Relaxed structures: Zn3GeTe2F6

One point defect at a time was put into Zn3GeTe2F6: F vacancy (site 3 of 3); F interstitial; O interstitial. The perfect cell has 36 atoms. Its lattice was held, and the atoms relaxed.

Zn3GeTe2F6 (C2), relaxed in HSE06:
{"group": "C2", "cell": {"a": 13.14, "b": 7.06, "c": 4.58, "beta": 96.03}, "sites": [["F", "4c", 0.0593, 0.803, 0.7356], ["F", "4c", 0.0617, 0.4322, 0.733], ["F", "4c", 0.1074, 0.6198, 0.2998], ["Ge", "2b", 0, 0.6145, 0.5], ["Te", "4c", 0.1779, 0.1199, 0.2209], ["Zn", "2a", 0, 0.9931, 0], ["Zn", "4c", 0.2081, 0.3135, 0.7375]]}

Zn3GeTe2F6 (C2), relaxed in PBEsol:
{"group": "C2", "cell": {"a": 12.858, "b": 6.98, "c": 4.533, "beta": 95.28}, "sites": [["F", "4c", 0.0613, 0.4284, 0.7381], ["F", "4c", 0.0621, 0.8061, 0.7362], ["F", "4c", 0.1116, 0.62, 0.2941], ["Ge", "2b", 0, 0.6142, 0.5], ["Te", "4c", 0.1786, 0.1215, 0.2232], ["Zn", "2a", 0, 0.9996, 0], ["Zn", "4c", 0.212, 0.3094, 0.7378]]}

A neutral F vacancy (site 3 of 3) in Zn3GeTe2F6 (C2), 36-atom cell, spin-polarized, relaxed in HSE06:
35
Lattice="6.0891 -3.5301 4.5539 -0.4807 7.0602 4.555 -7.0505 -3.5301 4.5561" pbc="T T T"
F 0.462 3.059 3.329
F 0.407 -1.419 3.417
Zn -4.181 -1.335 3.383
Te -2.749 0.878 3.509
Te 3.846 -2.697 3.554
Zn -0.526 -0.011 4.547
Zn -0.493 7.017 4.571
Te -4.824 -2.705 5.571
Te 1.732 0.85 5.55
F -1.485 -4.092 5.747
F -1.461 -1.307 5.712
Zn 3.292 -1.256 5.727
F 5.177 -0.46 5.749
Zn -3.353 2.209 5.749
F -1.407 3.03 5.804
F -1.374 5.662 5.79
F -5.771 0.87 5.922
F 0.787 4.361 5.966
Ge -0.728 -2.727 6.791
Ge -0.728 4.327 6.867
F -2.207 -2.677 7.747
F 4.342 0.838 7.729
F -2.249 4.362 7.755
F 0.025 -4.063 7.882
Zn -4.664 -1.329 7.898
F -0.002 -1.318 7.882
F -6.628 2.142 7.926
Zn 1.906 2.185 7.92
F -0.025 3.063 7.96
Te -3.199 0.828 8.086
Zn -0.952 -0.052 9.076
Te 1.269 0.847 10.126
F -1.858 -1.374 10.322
Zn -3.841 2.179 10.29
Ge -1.189 -2.703 11.388

A neutral F vacancy (site 3 of 3) in Zn3GeTe2F6 (C2), 36-atom cell, spin-polarized, relaxed in PBEsol:
35
Lattice="5.9853 -3.4898 4.5497 -0.4435 6.9795 4.5116 -6.8724 -3.4898 4.4736" pbc="T T T"
Zn -0.013 0.005 0.016
Zn -4.032 -1.337 3.323
F 0.475 3.003 3.323
F 0.454 -1.387 3.4
Te -2.676 0.879 3.447
Te 3.776 -2.655 3.532
Zn -0.491 0.025 4.509
Te -4.677 -2.662 5.497
Te 1.734 0.85 5.521
F -1.411 -4.081 5.659
F -1.458 -1.263 5.655
Zn 3.232 -1.257 5.692
F 5.122 -0.479 5.703
Zn -3.292 2.152 5.674
F -1.33 2.967 5.72
F -1.344 5.618 5.728
F -5.55 0.868 5.804
F 0.862 4.315 5.891
Ge -0.691 -2.7 6.732
Ge -0.67 4.273 6.802
F -2.193 -2.649 7.697
F 4.246 0.828 7.708
F -2.209 4.309 7.697
F 0.049 -4.05 7.841
Zn -4.456 -1.352 7.803
F 0.089 -1.279 7.808
F -6.397 2.143 7.819
Zn 1.963 2.13 7.863
F 0.021 3.002 7.912
Te -3.086 0.828 7.985
Zn -0.87 -0.003 8.985
Te 1.314 0.846 10.054
F -1.786 -1.336 10.214
Zn -3.751 2.125 10.169
Ge -1.086 -2.67 11.279

A neutral F vacancy (site 3 of 3) in Zn3GeTe2F6 (C2), 36-atom cell, spin-polarized, relaxed in r2SCAN:
35
Lattice="6.0083 -3.5155 4.5893 -0.4173 7.031 4.5141 -6.8428 -3.5155 4.4389" pbc="T T T"
Zn -4.033 -1.334 3.32
F 0.489 3.049 3.32
F 0.458 -1.412 3.383
Te -2.643 0.879 3.429
Te 3.807 -2.678 3.552
Zn -0.465 -0.007 4.506
Zn -0.431 7.007 4.533
Te -4.659 -2.685 5.492
Te 1.75 0.85 5.545
F -1.372 -4.081 5.676
F -1.388 -1.31 5.66
Zn 3.279 -1.251 5.708
Zn -3.248 2.186 5.65
F -1.302 3.015 5.725
F -1.302 5.637 5.727
F 5.153 -0.46 5.755
F -5.521 0.878 5.776
F 0.883 4.351 5.884
Ge -0.621 -2.726 6.728
Ge -0.634 4.305 6.798
F -2.109 -2.663 7.688
F -2.154 4.346 7.701
Zn -4.429 -1.339 7.798
F 0.115 -1.322 7.823
F 4.294 0.838 7.753
F -6.368 2.141 7.784
F 0.083 -4.058 7.852
Zn 1.991 2.159 7.891
F 0.062 3.043 7.894
Te -3.026 0.834 7.968
Zn -0.824 -0.038 8.992
Te 1.349 0.852 10.082
F -1.716 -1.369 10.223
Zn -3.67 2.16 10.154
Ge -1.023 -2.689 11.288

A neutral F interstitial in Zn3GeTe2F6 (C2), 36-atom cell, spin-polarized, relaxed in HSE06:
37
Lattice="6.0891 -3.5301 4.5539 -0.4807 7.0602 4.555 -7.0505 -3.5301 4.5561" pbc="T T T"
F 0.508 -1.293 3.328
F 0.393 2.842 3.343
Zn -4.141 -1.227 3.441
Te 3.819 -2.638 3.512
Te -2.706 0.908 3.594
Zn -0.478 -0.019 4.546
Te -4.859 -2.679 5.489
Te 1.763 0.837 5.525
F -1.28 5.695 5.703
F -1.439 -3.85 5.794
Zn 3.159 -1.37 5.766
F 5.123 -0.693 5.772
Zn -3.226 2.26 5.789
F -1.327 3.059 5.843
F -1.402 -1.254 5.859
F 0.775 -2.49 6.012
F 0.884 4.348 5.957
Ge -0.652 4.436 6.818
Ge -0.744 -2.608 6.903
Zn 1.841 2.306 7.73
F -2.267 -2.609 7.8
F 4.238 0.544 7.799
F -2.138 4.493 7.769
F -0.012 -3.903 7.912
Zn -4.703 -1.345 7.852
F -6.75 1.874 7.997
F 0.012 3.158 7.958
F -0.151 -1.278 8.073
Te -3.324 0.883 8.1
Zn -1.341 -0.22 9.28
Te 1.696 1.087 10.16
Zn -3.811 2.281 10.318
F -2.133 -1.675 10.385
F 0.172 -2.766 10.501
F -0.729 0.507 10.945
Ge -1.313 -2.928 11.429
Zn -1.338 0.083 13.186

A neutral F interstitial in Zn3GeTe2F6 (C2), 36-atom cell, spin-polarized, relaxed in PBEsol:
37
Lattice="5.9853 -3.4898 4.5497 -0.4435 6.9795 4.5116 -6.8724 -3.4898 4.4736" pbc="T T T"
Zn -3.96 -1.295 3.325
F 0.481 -1.274 3.281
F 0.468 2.776 3.313
Te 3.686 -2.601 3.562
Te -2.654 0.895 3.562
Zn -0.435 0.038 4.511
Te -4.716 -2.656 5.415
Te 1.79 0.846 5.483
F -1.299 5.666 5.602
F -1.371 -3.846 5.699
F 5.129 -0.684 5.694
F -1.382 3.03 5.723
Zn 3.133 -1.337 5.81
F -1.37 -1.229 5.78
Zn -3.293 2.165 5.757
F 0.841 -2.494 5.889
F -5.555 0.744 5.855
F 0.878 4.248 5.894
Ge -0.691 4.381 6.73
Ge -0.679 -2.593 6.823
Zn 1.773 2.307 7.638
F -2.236 -2.604 7.712
Zn -4.393 -1.368 7.744
F 4.21 0.586 7.699
F -2.203 4.475 7.679
F 0.046 -3.883 7.857
F -6.439 1.856 7.907
F -0.083 3.077 7.89
F -0.03 -1.273 7.96
Te -3.096 0.862 8.061
Zn -1.003 -0.039 9.257
Te 1.492 0.983 10.006
F -1.854 -1.593 10.211
Zn -3.707 2.216 10.234
F -0.809 0.627 11.138
Ge -1.115 -2.885 11.293
Zn -1.265 0.065 13.126

A neutral F interstitial in Zn3GeTe2F6 (C2), 36-atom cell, spin-polarized, relaxed in r2SCAN:
37
Lattice="6.0083 -3.5155 4.5893 -0.4173 7.031 4.5141 -6.8428 -3.5155 4.4389" pbc="T T T"
Zn -3.954 -1.272 3.35
F 0.531 -1.293 3.302
F 0.451 2.842 3.324
Te -2.609 0.901 3.53
Te 3.742 -2.617 3.551
Zn -0.416 0 4.514
Te -4.699 -2.672 5.405
Te 1.788 0.849 5.518
F -1.22 5.693 5.638
F -1.327 -3.866 5.717
Zn -3.157 2.225 5.705
Zn 3.131 -1.359 5.786
F -1.315 -1.272 5.793
F 5.109 -0.671 5.773
F -1.267 3.064 5.755
F 0.879 -2.509 5.92
F 0.947 4.324 5.888
Ge -0.595 4.422 6.75
Ge -0.64 -2.626 6.832
F -2.169 -2.615 7.736
Zn -4.43 -1.356 7.741
Zn 1.864 2.309 7.691
F -2.086 4.496 7.709
F 4.222 0.579 7.807
F 0.08 -3.917 7.85
F -6.455 1.878 7.858
F 0.032 3.136 7.898
F -0.01 -1.3 7.987
Te -3.101 0.88 8.005
Zn -1.114 -0.175 9.207
Te 1.715 1.057 10.068
Zn -3.642 2.248 10.203
F -1.926 -1.641 10.27
F 0.379 -2.73 10.387
F -0.655 0.54 10.947
Ge -1.115 -2.901 11.32
Zn -1.169 0.082 13.083

A neutral O interstitial in Zn3GeTe2F6 (C2), 36-atom cell, relaxed in HSE06:
37
Lattice="6.0891 -3.5301 4.5539 -0.4807 7.0602 4.555 -7.0505 -3.5301 4.5561" pbc="T T T"
F 0.456 -1.36 3.237
Te 3.517 -2.556 3.318
Zn -4.121 -1.234 3.283
F 0.6 2.911 3.288
Te -2.656 0.898 3.579
Zn -0.438 -0.078 4.555
Te -4.738 -2.522 5.53
Te 1.808 0.787 5.563
F -1.376 -1.397 5.708
F -1.621 3.191 5.708
F -1.416 5.83 5.652
F -1.408 -4.012 5.808
F 0.79 -2.724 5.816
Zn 3.377 -1.303 5.817
Zn -3.531 2.148 5.766
F 0.645 4.413 5.76
F -5.555 0.669 5.873
Ge -0.826 4.427 6.722
Ge -0.662 -2.662 6.85
F -2.211 -2.67 7.723
F 4.535 0.751 7.661
F -2.27 4.564 7.709
F 0.037 -1.38 7.825
F -6.363 1.977 7.807
F -0.144 3.104 7.767
F 0.037 -3.982 7.87
Zn 1.676 2.16 7.868
Zn -4.457 -1.339 8.017
Te -3.027 0.825 8.168
Zn -7.201 3.333 9.041
Zn -3.878 2.392 10.063
F -1.651 -1.596 10.196
Zn -1.349 0.409 10.248
Te 1.203 0.875 10.155
F -1.733 -4.174 10.261
Ge -1.009 -2.866 11.31
O -2.147 0.476 12.115

A neutral O interstitial in Zn3GeTe2F6 (C2), 36-atom cell, relaxed in PBEsol:
37
Lattice="5.9853 -3.4898 4.5497 -0.4435 6.9795 4.5116 -6.8724 -3.4898 4.4736" pbc="T T T"
F 0.512 -1.356 3.22
Zn -3.938 -1.259 3.211
Te 3.397 -2.498 3.326
F 0.624 2.874 3.269
Te -2.577 0.899 3.524
Zn -0.392 -0.046 4.507
Te -4.581 -2.478 5.455
Te 1.812 0.794 5.531
F -1.351 -1.373 5.645
F -1.576 3.129 5.621
F -1.393 5.789 5.607
F -1.341 -4.007 5.74
F 0.865 -2.692 5.74
Zn -3.547 2.044 5.694
F 0.704 4.346 5.683
Zn 3.302 -1.307 5.782
F -5.331 0.686 5.755
Ge -0.783 4.355 6.652
Ge -0.601 -2.639 6.785
F 4.433 0.776 7.649
F -2.179 -2.652 7.668
F -6.134 1.997 7.702
F -0.13 3.017 7.717
F -2.227 4.507 7.671
F 0.09 -3.956 7.827
F 0.096 -1.336 7.758
Zn 1.717 2.131 7.811
Zn -4.205 -1.378 7.915
Te -2.87 0.812 8.054
Zn -7.001 3.343 8.938
Zn -3.821 2.294 9.933
F -1.623 -4.131 10.138
F -1.559 -1.544 10.078
Te 1.259 0.867 10.063
Zn -1.266 0.487 10.163
Ge -0.921 -2.814 11.213
O -2.03 0.509 12.006

A neutral O interstitial in Zn3GeTe2F6 (C2), 36-atom cell, relaxed in r2SCAN:
37
Lattice="6.0083 -3.5155 4.5893 -0.4173 7.031 4.5141 -6.8428 -3.5155 4.4389" pbc="T T T"
F 0.497 -1.377 3.214
Zn -3.952 -1.258 3.204
F 0.658 2.925 3.264
Te 3.439 -2.52 3.352
Te -2.544 0.892 3.494
Zn -0.369 -0.072 4.511
Te -4.586 -2.515 5.438
Te 1.83 0.8 5.551
F -1.526 3.146 5.644
F -1.368 5.791 5.609
F 0.88 -2.703 5.749
F -1.31 -1.398 5.654
F -5.298 0.715 5.718
Zn -3.484 2.072 5.663
F 0.72 4.39 5.682
F -1.315 -4.005 5.756
Zn 3.351 -1.295 5.803
Ge -0.748 4.382 6.66
Ge -0.575 -2.656 6.791
F -2.14 -2.657 7.678
F 4.499 0.789 7.705
F -6.094 2.003 7.662
F -0.071 3.072 7.722
F -2.182 4.522 7.675
F 0.116 -3.964 7.824
F 0.116 -1.368 7.768
Zn 1.754 2.16 7.83
Zn -4.151 -1.383 7.898
Te -2.815 0.822 8.043
Zn -6.962 3.323 8.9
Zn -3.726 2.34 9.927
F -1.496 -1.571 10.098
Zn -1.192 0.435 10.137
Te 1.328 0.877 10.081
F -1.555 -4.13 10.156
Ge -0.844 -2.831 11.222
O -1.944 0.496 11.997
